Relaxed structures: Cu2GeO3

The amount of Si in Cu2GeO3 was varied, by putting it in place of one Ge atom in cells of 36 and 24 atoms. In each cell the atoms and the lattice relaxed.

Cu2GeO3 (Cc), relaxed in HISS:
{"group": "Cc", "cell": {"a": 5.759, "b": 10.415, "c": 5.397, "beta": 109.27}, "sites": [["Cu", "4a", 0.0892, 0.1893, 0.641], ["Cu", "4a", 0.4232, 0.3911, 0.5337], ["Ge", "4a", 0.4708, 0.0826, 0.4774], ["O", "4a", 0.0922, 0.4644, 0.3146], ["O", "4a", 0.0947, 0.2723, 0.9453], ["O", "4a", 0.156, 0.0783, 0.4001]]}

Si substituting for Ge in Cu2GeO3 (Cc), 16.7% Si, relaxed in HSE06:
36
Lattice="-1.152 -5.2815 -5.081 -1.1256 5.2623 -5.066 7.425 0.0096 -5.0664" pbc="T T T"
O 5.318 0.827 -13.216
Cu 3.767 -1.333 -12.547
Cu 4.557 2.021 -11.991
O 1.444 0.363 -11.064
O 4.429 -0.816 -10.681
O 4.107 2.898 -10.427
Ge 0.443 -0.896 -10.26
Ge 6.108 -0.827 -10.238
Cu 5.737 -4.039 -10.008
Cu 2.98 1.146 -9.936
Cu 3.682 -2.011 -9.442
O 3.459 4.903 -8.558
O 0.562 -0.398 -8.53
O 6.198 -0.326 -8.506
O 3.768 0.846 -8.1
O 3.248 -2.887 -7.865
O 6.068 2.262 -7.873
O 0.383 2.387 -7.879
Ge 2.444 -4.404 -7.724
Ge -0.425 0.875 -7.73
Si 5.328 0.852 -7.696
Cu 2.025 -1.258 -7.432
Cu 0 -3.234 -6.868
Cu 2.929 2.009 -6.89
O 5.425 0.399 -6.084
O -0.315 0.41 -5.99
O 2.745 -0.791 -5.594
O -0.097 4.397 -5.562
O -0.507 -2.349 -5.317
O 2.406 2.873 -5.334
Ge 4.441 -0.848 -5.22
Cu 1.2 1.213 -4.899
Cu 1.987 -1.988 -4.366
Cu -0.837 3.19 -4.324
O 1.902 0.855 -3.024
Cu 0.302 -1.221 -2.371

Si substituting for Ge in Cu2GeO3 (Cc), 16.7% Si, relaxed in PBEsol:
36
Lattice="-1.1003 -5.3035 -5.084 -1.0611 5.2747 -5.0622 7.0268 0.0162 -5.0615" pbc="T T T"
O 4.938 0.844 -13.268
Cu 3.552 -1.47 -12.549
Cu 4.287 2.092 -12.04
O 1.375 0.418 -10.985
O 4.089 -0.809 -10.718
O 4.021 2.926 -10.405
Ge 0.393 -0.901 -10.201
Ge 5.764 -0.847 -10.188
Cu 5.413 -3.912 -10.054
Cu 2.812 1.335 -9.968
Cu 3.448 -2.087 -9.502
O 0.551 -0.441 -8.452
O 3.304 4.868 -8.483
O 5.888 -0.368 -8.435
O 3.481 0.842 -8.133
O 3.196 -2.926 -7.856
O 5.842 2.249 -7.851
O 0.52 2.371 -7.839
Ge 2.283 -4.421 -7.675
Ge -0.417 0.89 -7.671
Si 5.032 0.852 -7.654
Cu 1.911 -1.44 -7.46
Cu 2.71 2.08 -6.951
Cu -0.053 -3.206 -6.934
O 5.133 0.444 -6.027
O -0.282 0.448 -5.914
O 2.484 -0.791 -5.634
O -0.198 4.42 -5.596
O -0.352 -2.357 -5.304
O 2.406 2.909 -5.307
Ge 4.178 -0.858 -5.167
Cu 1.162 1.364 -4.947
Cu 1.854 -2.065 -4.412
Cu -0.829 3.148 -4.374
O 1.692 0.828 -3.071
Cu 0.307 -1.363 -2.412

Si substituting for Ge in Cu2GeO3 (Cc), 16.7% Si, relaxed in r2SCAN:
36
Lattice="-1.112 -5.3194 -5.0787 -1.0798 5.295 -5.0599 7.1228 0.0127 -5.0571" pbc="T T T"
O 5.038 0.85 -13.233
Cu 3.589 -1.44 -12.546
Cu 4.354 2.088 -12.004
O 1.389 0.386 -11.022
O 4.184 -0.834 -10.694
O 4.033 2.944 -10.389
Ge 0.409 -0.898 -10.219
Ge 5.854 -0.844 -10.2
Cu 5.473 -3.957 -10.025
Cu 2.824 1.291 -9.944
Cu 3.512 -2.086 -9.463
O 0.553 -0.413 -8.489
O 5.96 -0.343 -8.466
O 3.34 4.919 -8.519
O 3.56 0.863 -8.115
O 3.198 -2.939 -7.834
O 5.893 2.251 -7.839
O 0.472 2.373 -7.827
Ge 2.329 -4.44 -7.693
Ge -0.414 0.883 -7.69
Si 5.109 0.853 -7.668
Cu 1.918 -1.402 -7.446
Cu -0.032 -3.217 -6.897
Cu 2.768 2.08 -6.919
O 5.205 0.419 -6.055
O -0.29 0.419 -5.951
O 2.563 -0.812 -5.611
O -0.164 4.426 -5.58
O -0.395 -2.352 -5.287
O 2.395 2.925 -5.298
Ge 4.253 -0.854 -5.188
Cu 1.145 1.342 -4.93
Cu 1.898 -2.061 -4.377
Cu -0.828 3.168 -4.35
O 1.755 0.854 -3.052
Cu 0.281 -1.343 -2.399

Si substituting for Ge in Cu2GeO3 (Cc), 16.7% Si, relaxed in HISS:
36
Lattice="-1.1347 -5.2063 -5.0648 -1.1185 5.1953 -5.0558 7.4602 0.0051 -5.0789" pbc="T T T"
O 5.391 0.798 -13.194
Cu 3.847 -1.228 -12.53
Cu 4.581 1.973 -11.986
O 1.478 0.355 -11.054
O 4.5 -0.799 -10.663
O 4.12 2.849 -10.43
Ge 0.48 -0.876 -10.237
Ge 6.166 -0.82 -10.229
Cu 5.825 -4.07 -9.999
Cu 3.038 1.075 -9.924
Cu 3.704 -1.966 -9.434
O 3.483 4.848 -8.562
O 0.587 -0.378 -8.521
O 6.24 -0.317 -8.513
O 3.813 0.824 -8.089
O 3.248 -2.83 -7.866
O 6.081 2.249 -7.882
O 0.369 2.374 -7.877
Ge 2.481 -4.344 -7.71
Si 5.366 0.842 -7.697
Ge -0.401 0.864 -7.706
Cu 2.082 -1.152 -7.419
Cu 0 -3.208 -6.86
Cu 2.937 1.965 -6.889
O 5.455 0.385 -6.094
O -0.301 0.399 -5.982
O 2.795 -0.774 -5.583
O -0.065 4.355 -5.544
O -0.514 -2.332 -5.314
O 2.393 2.823 -5.343
Ge 4.477 -0.835 -5.221
Cu 1.241 1.128 -4.886
Cu 1.989 -1.946 -4.366
Cu -0.853 3.17 -4.32
O 1.935 0.826 -3.016
Cu 0.344 -1.126 -2.363

Si substituting for Ge in Cu2GeO3 (Cc), 25% Si, relaxed in HSE06:
24
Lattice="2.8345 -5.2505 -0.0043 3.9944 0.0203 5.0622 -4.5816 -5.2651 5.0404" pbc="T T T"
Cu 0.246 -1.979 0.691
O 3.163 -4.439 2.035
O -0.168 -2.858 2.268
Ge -0.998 -4.359 2.399
Cu 1.443 -6.454 2.704
Cu 2.319 -3.253 3.22
O -0.896 -4.843 4.131
O 4.831 -4.848 4.053
O 2.156 -6.093 4.566
O -1.121 -7.602 4.793
O 1.832 -2.357 4.77
Ge -1.913 -6.085 4.942
Ge 3.856 -6.098 4.91
Cu -2.191 -9.384 5.22
Cu 0.604 -4.02 5.205
Cu 1.409 -7.299 5.799
O 3.988 -5.591 6.633
O -1.814 -5.59 6.676
O 1.313 -4.364 7.061
O 0.856 -8.247 7.295
Si 0.143 -9.67 7.481
Cu -0.305 -6.583 7.708
Cu 3.384 -8.436 8.296
O 0.404 -6.025 9.554

Si substituting for Ge in Cu2GeO3 (Cc), 25% Si, relaxed in PBEsol:
24
Lattice="2.6727 -5.2688 -0.0126 3.7789 0.0351 5.0555 -4.3505 -5.2915 5.0306" pbc="T T T"
Cu 0.22 -2.066 0.639
O 2.914 -4.438 1.98
O -0.032 -2.909 2.276
Ge -0.977 -4.384 2.441
Cu 1.348 -6.675 2.656
Cu 2.137 -3.187 3.142
O 4.562 -4.801 4.097
O -0.836 -4.83 4.192
O 1.904 -6.086 4.503
O -0.938 -7.626 4.804
O 1.845 -2.329 4.773
Ge 3.604 -6.109 4.938
Ge -1.831 -6.128 4.987
Cu 0.583 -3.866 5.139
Cu -2.123 -9.266 5.17
Cu 1.27 -7.365 5.721
O -1.692 -5.64 6.735
O 3.783 -5.647 6.682
O 1.12 -4.391 7.002
O 0.905 -8.286 7.302
Si 0.113 -9.694 7.498
Cu -0.294 -6.713 7.687
Cu 3.146 -8.415 8.225
O 0.27 -6.036 9.512

Si substituting for Ge in Cu2GeO3 (Cc), 25% Si, relaxed in r2SCAN:
24
Lattice="2.714 -5.2895 -0.0075 3.8321 0.0276 5.0558 -4.3988 -5.3076 5.0292" pbc="T T T"
Cu 0.234 -2.064 0.671
O 2.99 -4.445 1.998
O -0.078 -2.92 2.291
Ge -0.974 -4.404 2.421
Cu 1.351 -6.654 2.668
Cu 2.189 -3.21 3.17
O 4.633 -4.854 4.067
O -0.845 -4.877 4.153
O 1.982 -6.124 4.522
O -0.975 -7.644 4.816
O 1.833 -2.335 4.779
Ge 3.676 -6.13 4.919
Ge -1.834 -6.145 4.965
Cu -2.154 -9.34 5.193
Cu 0.573 -3.915 5.155
Cu 1.318 -7.389 5.749
O 3.836 -5.642 6.645
O -1.713 -5.639 6.696
O 1.181 -4.397 7.021
O 0.904 -8.328 7.309
Si 0.14 -9.737 7.481
Cu -0.298 -6.715 7.683
Cu 3.217 -8.455 8.256
O 0.326 -6.088 9.525

Si substituting for Ge in Cu2GeO3 (Cc), 25% Si, relaxed in HISS:
24
Lattice="2.8416 -5.1903 -0.0108 3.9871 0.017 5.0411 -4.5974 -5.2009 5.0415" pbc="T T T"
Cu 0.225 -1.944 0.677
O 3.17 -4.402 2.033
O -0.2 -2.81 2.253
Ge -0.995 -4.308 2.402
Cu 1.477 -6.305 2.702
Cu 2.299 -3.234 3.211
O 4.83 -4.805 4.029
O -0.905 -4.793 4.121
O 2.173 -6.014 4.559
O -1.159 -7.522 4.772
O 1.801 -2.344 4.754
Ge -1.921 -6.01 4.94
Ge 3.86 -6.029 4.898
Cu -2.178 -9.32 5.211
Cu 0.619 -4.048 5.203
Cu 1.381 -7.2 5.778
O 3.981 -5.52 6.608
O -1.834 -5.521 6.66
O 1.319 -4.331 7.054
O 0.815 -8.138 7.27
Si 0.127 -9.559 7.467
Cu -0.293 -6.437 7.696
Cu 3.353 -8.36 8.264
O 0.4 -5.94 9.54
